Relaxed structures from a DFT study of K on C's site in C (Fd-3m)

They can include metastable forms and reference structures, such as a clean host or a free molecule. Learned potentials proposed many of the starting structures, and made any amorphous part.

A periodic cell (C279K, charge -2, atomic moments summing to 0.8 μB), relaxed in r2SCAN:
280
Lattice="0 -7.1195 10.6792 -7.1195 -10.6792 0 10.6792 0 -7.1195" pbc="T T T"
K 3.724 -10.239 -6.675
C 9.299 -1.396 -6.727
C 4.889 -7.56 -5.782
C 6.675 -5.78 -5.783
C 8.451 -4.006 -5.786
C 8.459 -0.433 -5.798
C 2.838 -9.015 -5.456
C 5.781 -6.672 -4.895
C 7.564 -4.893 -4.894
C 5.783 -3.111 -4.895
C 9.349 -3.109 -4.902
C 7.572 -1.329 -4.901
C 2.18 -10.181 -4.835
C 3.982 -8.388 -4.832
C 3.121 -11.106 -4.007
C 1.287 -9.336 -3.955
C 4.888 -9.34 -4.003
C 6.67 -7.564 -4.007
C 4.895 -5.773 -3.998
C 6.676 -3.998 -4.005
C 4.894 -2.224 -4.003
C 8.461 -2.218 -4.011
C 6.674 -0.443 -4.003
C 3.119 -7.503 -3.945
C 2.229 -12.006 -3.12
C 0.417 -10.229 -3.086
C 4.003 -10.225 -3.114
C 5.778 -8.453 -3.117
C 2.212 -8.434 -3.084
C 0.441 -6.669 -3.11
C 7.561 -6.675 -3.118
C 4 -6.636 -3.08
C 2.224 -4.886 -3.105
C 5.786 -4.887 -3.114
C 4.004 -3.11 -3.111
C 7.569 -3.11 -3.118
C 5.786 -1.334 -3.115
C 3.115 -12.904 -2.226
C -2.223 -11.124 -2.226
C 1.33 -11.121 -2.22
C 4.892 -11.119 -2.227
C -0.461 -9.343 -2.207
C 3.108 -9.336 -2.216
C 1.328 -7.556 -2.208
C 4.888 -7.556 -2.222
C -0.447 -5.784 -2.224
C 3.117 -5.763 -2.202
C 6.673 -5.782 -2.227
C 1.335 -4.005 -2.226
C 4.896 -3.999 -2.221
C 8.456 -4.002 -2.228
C 3.114 -2.221 -2.221
C 6.679 -2.223 -2.226
C 2.225 -13.794 -1.335
C 0.447 -12.014 -1.331
C 4.004 -12.007 -1.342
C -1.343 -10.232 -1.325
C 2.221 -10.231 -1.331
C 5.78 -10.233 -1.337
C 7.556 -8.456 -1.343
C -3.107 -8.45 -1.336
C 0.437 -8.45 -1.323
C 3.999 -8.45 -1.331
C -1.334 -6.671 -1.333
C 2.221 -6.664 -1.322
C 5.776 -6.675 -1.34
C 0.445 -4.895 -1.335
C 4.004 -4.882 -1.322
C 7.567 -4.894 -1.339
C 2.224 -3.111 -1.329
C 5.79 -3.112 -1.334
C 4.004 -1.33 -1.33
C 4.889 -12.895 -0.457
C 6.658 -7.564 -0.461
C 8.452 -5.787 -0.451
C 3.115 -14.685 -0.446
C 1.335 -12.907 -0.442
C -4.006 -11.12 -0.44
C -0.446 -11.124 -0.442
C 3.11 -11.123 -0.446
C -2.228 -9.342 -0.439
C 1.331 -9.342 -0.44
C 4.887 -9.344 -0.447
C -0.449 -7.561 -0.438
C 3.111 -7.56 -0.44
C -3.975 -7.531 -0.432
C -2.216 -5.773 -0.442
C 1.334 -5.78 -0.438
C 4.895 -5.784 -0.442
C -0.444 -4.007 -0.45
C 3.12 -4 -0.436
C 6.678 -4.007 -0.445
C 1.332 -2.225 -0.444
C 4.9 -2.226 -0.443
C 0.449 -13.799 0.448
C 4.006 -13.777 0.426
C -1.332 -12.015 0.448
C 2.223 -12.014 0.447
C 5.78 -12.013 0.44
C -3.119 -10.233 0.449
C 0.443 -10.233 0.448
C 3.999 -10.235 0.443
C -1.337 -8.452 0.449
C 2.222 -8.453 0.448
C 5.774 -8.458 0.438
C -4.869 -8.431 0.419
C -3.095 -6.652 0.444
C 0.443 -6.672 0.45
C 4.003 -6.674 0.448
C 7.54 -6.683 0.415
C -1.33 -4.889 0.443
C 5.793 -4.903 0.448
C 9.349 -4.904 0.449
C 0.448 -3.114 0.44
C 2.225 -4.892 0.45
C 4.029 -3.134 0.453
C 2.255 -1.356 0.474
C 1.341 -14.691 1.339
C -3.971 -12.936 1.326
C -0.442 -12.907 1.336
C 3.112 -12.905 1.333
C -2.222 -11.125 1.337
C 1.332 -11.123 1.334
C 4.887 -11.127 1.332
C 6.659 -9.353 1.327
C -4.009 -9.346 1.334
C -0.447 -9.342 1.337
C 3.111 -9.344 1.335
C -2.224 -7.559 1.338
C 1.333 -7.563 1.338
C 4.891 -7.566 1.333
C 8.408 -7.574 1.283
C -0.445 -5.782 1.338
C 3.115 -5.784 1.337
C 6.677 -5.793 1.331
C 10.241 -5.803 1.336
C 1.337 -4.006 1.337
C 4.908 -4.018 1.333
C -0.438 -2.222 1.319
C -5.56 -11.323 1.535
C 4.045 -15.558 2.207
C -1.331 -13.8 2.225
C 2.228 -13.801 2.231
C -6.633 -12.031 2.243
C -3.103 -12.018 2.229
C 0.446 -12.013 2.224
C 4 -12.016 2.224
C -4.868 -10.26 2.247
C -1.335 -10.233 2.226
C 2.223 -10.234 2.224
C 5.773 -10.242 2.221
C -3.118 -8.456 2.222
C 0.444 -8.454 2.226
C 4.002 -8.456 2.224
C 7.538 -8.471 2.208
C -1.335 -6.674 2.226
C 2.224 -6.675 2.226
C 5.783 -6.679 2.223
C 9.3 -6.729 2.163
C 0.446 -4.894 2.226
C 4.008 -4.9 2.227
C 7.574 -4.905 2.229
C 2.231 -3.125 2.229
C 1.34 -16.479 3.126
C -0.445 -14.685 3.114
C 3.12 -14.687 3.13
C -5.793 -12.931 3.142
C -2.222 -12.905 3.114
C 1.33 -12.901 3.115
C 4.887 -12.906 3.115
C -3.975 -11.112 3.147
C -0.446 -11.123 3.114
C 3.112 -11.124 3.114
C 6.657 -11.14 3.114
C 8.406 -9.395 3.106
C -2.224 -9.343 3.117
C 1.334 -9.344 3.114
C 4.89 -9.347 3.112
C -0.444 -7.563 3.116
C 3.114 -7.565 3.114
C 6.669 -7.571 3.109
C -2.227 -5.785 3.115
C 1.335 -5.785 3.116
C 4.895 -5.788 3.114
C -0.444 -4.005 3.116
C 3.115 -4.01 3.116
C -1.336 -15.575 4.003
C -3.115 -13.795 4.003
C 0.419 -13.771 4.006
C 4.001 -13.794 4.011
C -4.891 -12.015 4.014
C -1.341 -12.009 4.006
C 2.222 -12.012 4.004
C 5.774 -12.021 4.003
C 7.536 -10.262 3.999
C -3.098 -10.235 4.023
C 0.444 -10.235 4.002
C 4.003 -10.235 4.003
C -1.335 -8.454 4.002
C 2.224 -8.455 4.003
C 5.781 -8.458 4.002
C 0.445 -6.676 4.005
C 4.005 -6.678 4.004
C 7.563 -6.677 4.001
C -1.335 -4.895 4.002
C 2.226 -4.9 4.008
C 0.449 -3.134 4.023
C 2.181 -15.516 4.056
C -0.447 -16.462 4.893
C -2.228 -14.685 4.891
C 1.289 -14.636 4.901
C -4.006 -12.905 4.896
C -0.461 -12.896 4.888
C 3.11 -12.894 4.901
C -2.221 -11.121 4.901
C 1.333 -11.123 4.892
C 4.892 -11.123 4.895
C -4.008 -9.342 4.893
C -0.445 -9.346 4.891
C 3.115 -9.346 4.891
C 6.671 -9.347 4.892
C -2.229 -7.565 4.89
C 1.335 -7.566 4.892
C 4.895 -7.567 4.893
C -0.446 -5.786 4.894
C 3.115 -5.788 4.894
C 1.332 -4.017 4.905
C -3.113 -15.576 5.78
C 0.421 -15.56 5.798
C -4.895 -13.796 5.784
C -1.345 -13.792 5.784
C 2.214 -13.764 5.803
C -3.117 -12.016 5.786
C 0.438 -12.018 5.776
C 4.003 -12.007 5.789
C -1.333 -10.243 5.78
C 2.226 -10.233 5.781
C 0.446 -8.459 5.779
C 4.004 -8.456 5.782
C -1.337 -6.679 5.779
C 2.226 -6.678 5.783
C 5.79 -6.674 5.778
C 0.446 -4.904 5.79
C -2.215 -16.467 6.664
C -4.007 -14.687 6.671
C -0.457 -14.678 6.68
C -2.232 -12.909 6.674
C 1.33 -12.891 6.681
C -4.01 -11.125 6.671
C -0.444 -11.141 6.658
C 3.114 -11.119 6.679
C -2.231 -9.352 6.659
C 1.336 -9.35 6.667
C -0.448 -7.573 6.664
C 3.119 -7.567 6.67
C 1.335 -5.791 6.674
C -3.094 -17.352 7.543
C 0.444 -10.267 7.531
C -1.345 -8.475 7.532
C -4.891 -15.575 7.555
C -1.34 -15.571 7.568
C -3.12 -13.798 7.565
C -1.34 -12.024 7.558
C -3.121 -10.24 7.557
C 2.224 -8.454 7.564
C 0.445 -6.685 7.563
C -3.974 -16.477 8.423
C -5.795 -14.659 8.426
C -2.233 -11.138 8.446
C -0.44 -9.403 8.395
C -2.225 -14.683 8.458
C -4.011 -12.904 8.453
C 1.331 -7.568 8.452
C -4.867 -17.327 9.323
C -4.894 -13.786 9.342
C -3.12 -12.02 9.34
C -1.346 -10.264 9.325
C 0.424 -8.519 9.281
C -0.724 -7.897 9.903
C -5.562 -16.264 10.037

A periodic cell (C279K, atomic moments summing to 0.7 μB), relaxed in r2SCAN:
280
Lattice="0 -7.1195 10.6792 -7.1195 -10.6792 0 10.6792 0 -7.1195" pbc="T T T"
K 3.469 -10.236 -6.673
C 9.291 -1.421 -6.739
C 4.895 -7.549 -5.774
C 6.675 -5.778 -5.782
C 8.449 -4.006 -5.788
C 8.449 -0.432 -5.798
C 2.915 -9.038 -5.478
C 5.786 -6.665 -4.89
C 7.564 -4.891 -4.893
C 5.783 -3.112 -4.895
C 9.345 -3.11 -4.903
C 7.568 -1.33 -4.9
C 2.171 -10.17 -4.809
C 4.005 -8.372 -4.814
C 3.116 -11.1 -3.998
C 4.893 -9.333 -3.991
C 6.674 -7.561 -4.003
C 4.895 -5.771 -3.996
C 6.676 -3.998 -4.005
C 4.894 -2.223 -4.005
C 8.459 -2.217 -4.011
C 6.672 -0.441 -4.003
C 1.281 -9.321 -3.946
C 3.112 -7.497 -3.938
C 2.225 -12.005 -3.116
C 0.417 -10.226 -3.086
C 4.003 -10.222 -3.107
C 2.21 -8.428 -3.078
C 5.783 -8.449 -3.109
C 0.438 -6.667 -3.107
C 7.562 -6.672 -3.115
C 4 -6.634 -3.078
C 2.223 -4.885 -3.105
C 5.787 -4.886 -3.113
C 4.006 -3.111 -3.113
C 7.568 -3.109 -3.117
C 5.786 -1.334 -3.115
C 3.113 -12.902 -2.226
C -2.222 -11.124 -2.227
C 1.329 -11.119 -2.218
C 4.891 -11.12 -2.224
C -0.462 -9.34 -2.207
C 3.107 -9.334 -2.212
C 1.325 -7.55 -2.203
C 4.888 -7.554 -2.218
C -0.451 -5.784 -2.224
C 3.115 -5.762 -2.201
C 6.672 -5.781 -2.226
C 1.334 -4.006 -2.227
C 4.897 -3.998 -2.221
C 8.455 -4.002 -2.228
C 3.117 -2.224 -2.225
C 6.678 -2.222 -2.226
C 2.224 -13.794 -1.335
C 0.445 -12.014 -1.331
C 4.001 -12.01 -1.338
C -1.342 -10.232 -1.326
C 2.219 -10.231 -1.328
C 5.779 -10.233 -1.336
C -3.111 -8.451 -1.334
C 7.556 -8.457 -1.343
C 0.436 -8.448 -1.322
C 3.998 -8.448 -1.328
C -1.338 -6.672 -1.332
C 2.22 -6.662 -1.32
C 5.777 -6.673 -1.338
C 0.443 -4.896 -1.336
C 4.006 -4.882 -1.322
C 7.565 -4.893 -1.339
C 2.229 -3.116 -1.334
C 5.79 -3.112 -1.334
C 4.008 -1.334 -1.334
C 4.889 -12.901 -0.451
C 6.657 -7.566 -0.46
C 8.45 -5.788 -0.453
C -0.448 -4.011 -0.453
C 1.337 -2.235 -0.452
C 3.113 -14.686 -0.445
C 1.334 -12.906 -0.442
C -3.997 -11.125 -0.447
C -0.447 -11.123 -0.441
C 3.11 -11.124 -0.444
C -2.228 -9.343 -0.439
C 1.33 -9.341 -0.439
C 4.885 -9.345 -0.447
C -0.451 -7.561 -0.438
C 3.11 -7.559 -0.438
C -3.982 -7.538 -0.435
C -2.222 -5.777 -0.444
C 1.331 -5.779 -0.437
C 4.894 -5.783 -0.441
C 3.119 -4.001 -0.438
C 6.677 -4.006 -0.444
C 4.901 -2.226 -0.445
C 0.447 -13.798 0.448
C 4.002 -13.788 0.436
C -1.332 -12.016 0.447
C 2.222 -12.015 0.447
C 5.777 -12.016 0.442
C -3.114 -10.233 0.449
C 0.442 -10.233 0.448
C 3.997 -10.236 0.445
C -1.338 -8.451 0.45
C 2.221 -8.452 0.449
C 5.772 -8.459 0.438
C -4.872 -8.44 0.439
C -3.102 -6.658 0.446
C 0.442 -6.671 0.45
C 4.002 -6.673 0.448
C 7.539 -6.683 0.416
C -1.334 -4.892 0.443
C 2.225 -4.892 0.449
C 5.79 -4.899 0.447
C 9.345 -4.904 0.446
C 0.448 -3.12 0.436
C 4.023 -3.126 0.449
C 2.251 -1.347 0.453
C 1.339 -14.691 1.339
C -3.977 -12.928 1.329
C -0.443 -12.907 1.337
C 3.111 -12.907 1.336
C -2.222 -11.124 1.337
C 1.332 -11.123 1.335
C 4.885 -11.128 1.333
C 6.655 -9.356 1.323
C -3.999 -9.34 1.339
C -0.447 -9.342 1.337
C 3.11 -9.344 1.335
C -2.224 -7.559 1.339
C 1.332 -7.562 1.338
C 4.889 -7.566 1.333
C 8.402 -7.587 1.276
C -0.447 -5.782 1.337
C 3.113 -5.784 1.337
C 6.674 -5.792 1.332
C 10.237 -5.808 1.327
C 1.335 -4.005 1.335
C 4.903 -4.014 1.335
C -0.442 -2.229 1.312
C -5.598 -11.258 1.471
C 9.293 -6.74 2.138
C 4.027 -15.577 2.225
C -1.333 -13.798 2.225
C 2.224 -13.799 2.232
C -6.652 -12.012 2.224
C -3.107 -12.016 2.228
C 0.444 -12.013 2.224
C 3.998 -12.017 2.225
C -4.871 -10.24 2.24
C -1.335 -10.233 2.226
C 2.222 -10.234 2.225
C 5.771 -10.243 2.22
C -3.114 -8.452 2.226
C 0.443 -8.454 2.226
C 4 -8.456 2.224
C 7.534 -8.474 2.204
C -1.335 -6.672 2.227
C 2.223 -6.674 2.225
C 5.78 -6.678 2.222
C 0.444 -4.893 2.225
C 4.005 -4.897 2.226
C 7.57 -4.902 2.228
C 2.228 -3.119 2.225
C 1.33 -16.479 3.127
C -0.448 -14.685 3.117
C 3.116 -14.68 3.137
C -5.79 -12.918 3.13
C -2.224 -12.905 3.115
C 1.329 -12.9 3.116
C 4.887 -12.905 3.117
C -3.981 -11.116 3.14
C -0.448 -11.124 3.114
C 3.111 -11.124 3.114
C 6.655 -11.14 3.111
C 8.399 -9.402 3.092
C -2.224 -9.342 3.117
C 1.333 -9.344 3.114
C 4.888 -9.347 3.111
C -0.446 -7.563 3.115
C 3.112 -7.565 3.113
C 6.664 -7.572 3.108
C -2.226 -5.783 3.115
C 1.333 -5.784 3.115
C 4.892 -5.787 3.114
C -0.445 -4.002 3.113
C 3.113 -4.008 3.115
C -1.34 -15.574 4.003
C -3.118 -13.794 4.003
C 0.418 -13.771 4.008
C 4.003 -13.788 4.016
C -4.894 -12.012 4.01
C -1.342 -12.01 4.005
C 2.221 -12.011 4.005
C 5.775 -12.02 4.005
C 7.536 -10.261 3.997
C -3.105 -10.233 4.017
C 0.443 -10.235 4.002
C 4.002 -10.235 4.003
C -1.335 -8.454 4.002
C 2.223 -8.455 4.002
C 5.779 -8.458 4.001
C 0.444 -6.674 4.003
C 4.002 -6.676 4.004
C 7.554 -6.676 4.002
C -1.336 -4.893 4.002
C 2.223 -4.897 4.005
C 0.445 -3.123 4.012
C 2.173 -15.49 4.067
C -0.453 -16.459 4.896
C -2.231 -14.684 4.892
C 1.283 -14.628 4.916
C -4.009 -12.905 4.895
C -0.463 -12.896 4.89
C 3.11 -12.891 4.904
C -2.226 -11.124 4.896
C 1.332 -11.123 4.892
C 4.891 -11.122 4.895
C -4.008 -9.342 4.895
C -0.447 -9.347 4.889
C 3.114 -9.345 4.89
C 6.67 -9.346 4.89
C -2.229 -7.565 4.89
C 1.334 -7.566 4.891
C 4.893 -7.566 4.892
C -0.447 -5.785 4.892
C 3.112 -5.786 4.893
C 1.331 -4.011 4.899
C -3.117 -15.575 5.781
C 0.415 -15.556 5.803
C -4.898 -13.796 5.783
C -1.348 -13.791 5.784
C 2.212 -13.759 5.809
C -3.12 -12.016 5.784
C 0.437 -12.017 5.776
C 4.003 -12.005 5.791
C -1.337 -10.243 5.776
C 2.225 -10.234 5.78
C 0.445 -8.46 5.776
C 4.005 -8.456 5.78
C -1.338 -6.678 5.778
C 2.225 -6.678 5.781
C 5.784 -6.673 5.781
C 0.443 -4.9 5.786
C -2.222 -16.464 6.667
C -4.01 -14.687 6.672
C -0.462 -14.674 6.684
C -2.236 -12.909 6.673
C 1.327 -12.887 6.685
C -4.014 -11.127 6.67
C -0.449 -11.142 6.655
C 3.113 -11.118 6.678
C -2.235 -9.356 6.655
C 1.335 -9.351 6.664
C -0.449 -7.574 6.66
C 3.118 -7.567 6.667
C 1.334 -5.79 6.67
C -3.101 -17.354 7.548
C 0.442 -10.268 7.529
C -1.348 -8.48 7.527
C -4.894 -15.578 7.559
C -1.344 -15.57 7.57
C -3.123 -13.798 7.565
C -1.343 -12.025 7.555
C -3.125 -10.243 7.554
C 2.229 -8.457 7.557
C 0.446 -6.687 7.555
C -3.979 -16.472 8.429
C -5.792 -14.671 8.438
C -2.237 -11.142 8.441
C -0.447 -9.409 8.388
C 1.337 -7.574 8.44
C -2.229 -14.683 8.458
C -4.014 -12.907 8.453
C -4.87 -17.346 9.33
C -4.898 -13.792 9.346
C -3.124 -12.022 9.339
C -1.349 -10.269 9.318
C 0.447 -8.534 9.263
C -0.645 -7.871 9.928
C -5.601 -16.331 10.102

A periodic cell (C279K, charge +2, atomic moments summing to 0.7 μB), relaxed in r2SCAN:
280
Lattice="0 -7.1195 10.6792 -7.1195 -10.6792 0 10.6792 0 -7.1195" pbc="T T T"
K 3.871 -10.235 -6.674
C 9.306 -1.379 -6.703
C 4.887 -7.549 -5.787
C 6.674 -5.779 -5.784
C 8.45 -4.006 -5.785
C 8.444 -0.433 -5.797
C 2.837 -9.038 -5.478
C 5.783 -6.669 -4.892
C 7.563 -4.893 -4.893
C 5.781 -3.113 -4.893
C 9.344 -3.114 -4.896
C 7.565 -1.333 -4.896
C 2.186 -10.205 -4.849
C 3.99 -8.404 -4.846
C 3.122 -11.112 -3.994
C 1.282 -9.321 -3.953
C 4.886 -9.346 -3.993
C 6.67 -7.564 -4.006
C 4.893 -5.775 -4
C 6.674 -4 -4.006
C 4.893 -2.223 -4.004
C 8.456 -2.221 -4.008
C 6.671 -0.443 -4.003
C 3.095 -7.508 -3.949
C 2.223 -12.012 -3.115
C 0.423 -10.234 -3.092
C 4.002 -10.229 -3.105
C 5.78 -8.451 -3.114
C 2.208 -8.436 -3.082
C 0.439 -6.668 -3.108
C 7.561 -6.673 -3.117
C 4.003 -6.647 -3.09
C 2.224 -4.886 -3.107
C 5.785 -4.888 -3.114
C 4.005 -3.112 -3.112
C 7.565 -3.113 -3.116
C 5.785 -1.336 -3.115
C 3.114 -12.905 -2.223
C -2.221 -11.123 -2.226
C 1.331 -11.123 -2.219
C 4.893 -11.124 -2.22
C -0.457 -9.339 -2.211
C 3.107 -9.338 -2.213
C 1.324 -7.553 -2.205
C 4.888 -7.559 -2.221
C -0.448 -5.782 -2.222
C 3.111 -5.769 -2.208
C 6.671 -5.783 -2.227
C 1.334 -4.005 -2.224
C 4.895 -4.001 -2.222
C 8.454 -4.003 -2.228
C 3.113 -2.223 -2.223
C 6.677 -2.223 -2.225
C 2.222 -13.795 -1.335
C 0.445 -12.015 -1.331
C 4.002 -12.011 -1.337
C -1.338 -10.234 -1.329
C 2.219 -10.232 -1.329
C 5.78 -10.232 -1.335
C 0.438 -8.45 -1.324
C 3.999 -8.45 -1.331
C 7.555 -8.455 -1.344
C -3.098 -8.446 -1.34
C -1.333 -6.67 -1.333
C 2.22 -6.666 -1.323
C 5.778 -6.673 -1.339
C 0.445 -4.895 -1.334
C 4.005 -4.887 -1.327
C 7.564 -4.893 -1.339
C 2.225 -3.114 -1.333
C 5.789 -3.114 -1.335
C 4.008 -1.336 -1.335
C 4.893 -12.896 -0.455
C 6.659 -7.568 -0.458
C 8.451 -5.786 -0.452
C 3.115 -14.684 -0.448
C 1.335 -12.906 -0.443
C -3.994 -11.12 -0.44
C -0.445 -11.124 -0.442
C 3.111 -11.124 -0.445
C -2.222 -9.341 -0.442
C 1.33 -9.342 -0.439
C 4.886 -9.345 -0.447
C -0.448 -7.561 -0.438
C 3.11 -7.562 -0.44
C -3.967 -7.523 -0.448
C -2.219 -5.775 -0.446
C 1.332 -5.781 -0.437
C 4.893 -5.785 -0.443
C -0.448 -4.011 -0.448
C 3.117 -4.005 -0.438
C 6.677 -4.007 -0.445
C 1.329 -2.236 -0.44
C 4.901 -2.227 -0.444
C 0.447 -13.797 0.445
C 4.003 -13.776 0.426
C -1.33 -12.017 0.447
C 2.222 -12.013 0.446
C 5.781 -12.011 0.44
C -3.108 -10.235 0.448
C 0.444 -10.234 0.448
C 3.998 -10.234 0.444
C -1.335 -8.452 0.449
C 2.221 -8.453 0.448
C 5.772 -8.457 0.438
C -4.858 -8.419 0.434
C -3.097 -6.654 0.446
C 0.443 -6.673 0.45
C 4.002 -6.675 0.447
C 7.543 -6.676 0.422
C -1.334 -4.892 0.445
C 2.226 -4.896 0.449
C 5.79 -4.9 0.445
C 9.343 -4.898 0.444
C 0.446 -3.124 0.443
C 4.027 -3.134 0.448
C 2.264 -1.369 0.458
C 1.338 -14.688 1.337
C -3.964 -12.946 1.34
C -0.441 -12.908 1.337
C 3.112 -12.902 1.333
C -2.217 -11.127 1.338
C 1.333 -11.123 1.335
C 4.887 -11.125 1.332
C 6.654 -9.354 1.323
C -3.996 -9.347 1.332
C -0.445 -9.343 1.337
C 3.11 -9.344 1.335
C -2.223 -7.561 1.337
C 1.333 -7.564 1.338
C 4.888 -7.567 1.333
C 8.402 -7.589 1.284
C -0.446 -5.784 1.337
C 3.114 -5.787 1.338
C 6.673 -5.792 1.332
C 10.242 -5.797 1.323
C 1.336 -4.012 1.339
C 4.906 -4.018 1.336
C -0.437 -2.234 1.324
C -5.526 -11.369 1.58
C 4.024 -15.541 2.19
C -1.33 -13.801 2.224
C 2.223 -13.795 2.226
C -3.095 -12.023 2.232
C 0.446 -12.013 2.224
C 3.999 -12.012 2.223
C -1.332 -10.234 2.226
C 2.222 -10.234 2.225
C 5.772 -10.239 2.221
C -3.114 -8.453 2.226
C 0.444 -8.454 2.226
C 4 -8.455 2.224
C 7.532 -8.47 2.209
C -1.335 -6.674 2.226
C 2.223 -6.676 2.226
C 5.78 -6.678 2.222
C 9.307 -6.704 2.179
C 0.444 -4.898 2.227
C 4.008 -4.903 2.227
C 7.568 -4.9 2.225
C 2.234 -3.136 2.234
C -6.655 -12.048 2.259
C -4.858 -10.245 2.259
C 1.326 -16.478 3.126
C -0.445 -14.687 3.116
C 3.121 -14.674 3.126
C -2.216 -12.911 3.118
C 1.332 -12.9 3.116
C 4.89 -12.898 3.113
C -0.444 -11.124 3.115
C 3.111 -11.122 3.114
C 6.659 -11.134 3.11
C 8.401 -9.394 3.091
C -2.222 -9.344 3.116
C 1.333 -9.344 3.114
C 4.887 -9.347 3.112
C -0.446 -7.564 3.114
C 3.112 -7.566 3.114
C 6.661 -7.57 3.11
C -2.227 -5.785 3.114
C 1.334 -5.788 3.116
C 4.894 -5.79 3.115
C -0.445 -4.008 3.116
C 3.12 -4.016 3.12
C -5.779 -12.944 3.154
C -3.967 -11.129 3.154
C -1.338 -15.575 4.002
C 2.188 -15.529 4.032
C -3.112 -13.798 4.005
C 0.425 -13.776 4.003
C 4.002 -13.783 4.009
C -4.888 -12.021 4.023
C -1.336 -12.012 4.006
C 2.221 -12.009 4.005
C 5.777 -12.015 4.005
C 7.541 -10.254 4.005
C -3.099 -10.234 4.021
C 0.444 -10.234 4.002
C 4.001 -10.233 4.005
C -1.335 -8.454 4.002
C 2.223 -8.455 4.003
C 5.778 -8.458 4.003
C 0.443 -6.676 4.003
C 4.003 -6.678 4.004
C 7.553 -6.676 4.003
C -1.337 -4.896 4.003
C 2.226 -4.902 4.007
C 0.445 -3.135 4.023
C -0.455 -16.461 4.896
C -2.226 -14.686 4.893
C 1.285 -14.635 4.918
C -4.001 -12.909 4.901
C -0.456 -12.897 4.895
C 3.109 -12.891 4.9
C -2.22 -11.126 4.9
C 1.332 -11.121 4.893
C 4.891 -11.121 4.895
C -4.009 -9.345 4.894
C -0.447 -9.346 4.89
C 3.113 -9.344 4.892
C 6.669 -9.345 4.893
C -2.23 -7.566 4.889
C 1.333 -7.566 4.891
C 4.892 -7.566 4.893
C -0.447 -5.787 4.892
C 3.115 -5.789 4.893
C 1.336 -4.016 4.903
C -3.113 -15.576 5.779
C 0.416 -15.56 5.799
C -4.894 -13.796 5.783
C -1.343 -13.791 5.784
C 2.211 -13.762 5.802
C -3.115 -12.016 5.787
C 0.439 -12.012 5.781
C 4.002 -12.006 5.789
C -1.335 -10.239 5.779
C 2.225 -10.233 5.782
C 0.444 -8.458 5.778
C 4.003 -8.456 5.782
C -1.34 -6.676 5.777
C 2.225 -6.679 5.781
C 5.785 -6.675 5.781
C 0.444 -4.9 5.785
C -2.218 -16.463 6.665
C -4.002 -14.683 6.666
C -0.46 -14.673 6.683
C -2.23 -12.906 6.674
C 1.325 -12.887 6.685
C -4.011 -11.125 6.67
C -0.45 -11.134 6.663
C 3.112 -11.118 6.678
C -2.237 -9.354 6.655
C 1.333 -9.347 6.667
C -0.45 -7.57 6.661
C 3.116 -7.566 6.669
C 1.336 -5.787 6.667
C -3.096 -17.355 7.545
C -4.888 -15.57 7.545
C 0.445 -10.255 7.542
C -1.351 -8.471 7.532
C -1.339 -15.57 7.567
C -3.117 -13.794 7.563
C -1.339 -12.021 7.559
C -3.124 -10.239 7.556
C 2.225 -8.456 7.561
C 0.444 -6.68 7.553
C -3.966 -16.461 8.414
C -5.781 -14.646 8.414
C -4.007 -12.899 8.448
C -2.236 -11.139 8.443
C -0.466 -9.398 8.399
C 1.328 -7.562 8.441
C -2.221 -14.678 8.454
C -4.857 -17.343 9.31
C -4.891 -13.776 9.337
C -3.12 -12.016 9.34
C -1.351 -10.263 9.327
C 0.432 -8.503 9.296
C -0.723 -7.871 9.928
C -5.527 -16.219 9.99
